Crystal record: Na2Pt2P2S7O (Cm)

This crystal was modelled from NaPdPS4 (I4/mcm) by replacing Pd by Pt, then replacing 12.5% of the S by O in an ordered pattern.

Structure relaxed by r2SCAN in our DFT code. Also run on that structure: the hybrid HSE06 (VASP). Relaxed separately: PBEsol (our DFT code).

Computing times, on virtual CPUs of a shared AMD EPYC server
Method | k-points | One run
r2SCAN (our DFT code) | 5×5×5 | 3 min on 1 CPU
PBEsol (our DFT code) | 5×5×5 | 1.8 min on 1 CPU
HSE06 (VASP) | 3×3×3 | not given
One run is the wall time to compute the 14-atom cell from scratch, at fixed geometry with those k-points, plus any analysis of its bands, orbitals and charges, which differs between methods. Semilocal runs correct the energies, forces and stresses of HSE06 (VASP) for a coarse k-mesh, and a single run's time leaves them out.

Spin-orbit coupling is left out of the properties listed below, though the crystal holds Pt. The formation energy's elemental references include orthorhombic P and the S8 molecule. The HSE06 k-mesh is coarse, which can put its gap about 0.05 eV off.

{"space_group": "Cm (No. 8)", "abc_angstrom": [10.277, 10.312, 7.753], "angles": [90, 128.34, 90], "sites": [["Na", "4b", 0.4932, 0.2482, 0.4943], ["P", "2a", 0.7367, 0, 0.4839], ["P", "2a", 0.2474, 0, 0.502], ["O", "2a", 0.5454, 0, 0.3137], ["S", "2a", 0.5032, 0, 0.7116], ["S", "4b", 0.1381, 0.1496, 0.2765], ["S", "4b", 0.3384, 0.35, 0.7075], ["S", "2a", 0.802, 0, 0.2807], ["S", "2a", 0.2247, 0, 0.7487], ["Pt", "2a", 0.5139, 0, 0.0112], ["Pt", "2a", 0.9873, 0, 0.9917]]}

At 0 K, r2SCAN finds no imaginary vibration at the zone centre, though PBEsol finds almost no stiffness against one strain.

Property | r2SCAN | HSE06 | PBEsol
Band gap (eV) | 1.80 | 2.72 | 1.47
Formation energy (eV/atom) | −0.804 | n/a | −0.699
Volume per atom (Å³) | 23.01 | n/a | 22.44
Mean static permittivity | 8.9 | n/a | 9.6

In r2SCAN the gap is indirect; the valence edge is mainly S p and Pt d; the conduction edge is mainly S p and Pt d.